Crystal record: Pt5CuSi (P4/mmm)

Pt5CuSi was modelled from Pt5AgSi (P4/mmm) by replacing Ag by Cu.

Method
The DFT code relaxed the cell in r2SCAN, with the DFT code's soft PAW datasets, plane waves to 500 eV, Gaussian smearing of 0.1 eV. A copy was also relaxed with the hybrid HSE06, PBEsol and the hybrid HISS+SOC.

Computing times, on virtual CPUs of a shared AMD EPYC server
Method | k-points | One run
r2SCAN | 9×9×5 | 44 s on 1 CPU
PBEsol | 9×9×5 | 25 s on 1 CPU
r2SCAN+SOC | 9×9×5 | 76 s on 1 CPU
HSE06 | 7×7×4 | 46 s on 4 CPUs
HISS+SOC | 7×7×4 | 84 s on 12 CPUs
One run is the wall time to compute the 7-atom cell from scratch, at fixed geometry with those k-points, plus any analysis of its bands, orbitals and charges, which differs between methods.

HSE06 tends to make a metal's bands too wide and its moments too large, so a GGA is often nearer to measurement. HISS+SOC tends to make a metal's bands too wide and its moments too large, so a GGA is often nearer to measurement. HISS is a doubly range-separated hybrid on PBE, with exact exchange only at middle range. The density of states is a broadened average over interpolated bands, and can be 20% or more from the value at the Fermi level itself.

Structure
data_Pt5CuSi
_symmetry_space_group_name_H-M 'P4/mmm'
_symmetry_Int_Tables_number 123
_cell_length_a 3.877
_cell_length_b 3.877
_cell_length_c 6.971
_cell_angle_alpha 90
_cell_angle_beta 90
_cell_angle_gamma 90
loop_
_atom_site_label
_atom_site_fract_x
_atom_site_fract_y
_atom_site_fract_z
Si1 0 0 0.5
Cu1 0.5 0.5 0
Pt1 0 0 0
Pt2 0 0.5 0.2873

Stability
At 0 K, PBEsol finds no imaginary vibration at the zone centre, though the machine-learned potential PET-OMat-S finds a vibration that is very soft or unstable.

Properties
Formation energy (eV/atom): r2SCAN gives −0.366, HSE06 gives −0.436, PBEsol gives −0.333
Volume per atom (Å³): r2SCAN gives 14.97, HSE06 gives 14.93, PBEsol gives 14.75, HISS+SOC gives 14.76
Bulk modulus (GPa): r2SCAN gives 231, HSE06 gives 227, PBEsol gives 241
Density of states at E_F (states/eV per atom): r2SCAN gives 0.73, HSE06 gives 0.57, PBEsol gives 0.79, HISS+SOC gives 0.50
Shear modulus (GPa): r2SCAN gives 77, PBEsol gives 81
Debye temperature from elasticity (K): r2SCAN gives 289, PBEsol gives 296

It has no band gap in r2SCAN, and the states at the Fermi level are mainly Pt d. It has none in HSE06 or HISS+SOC either.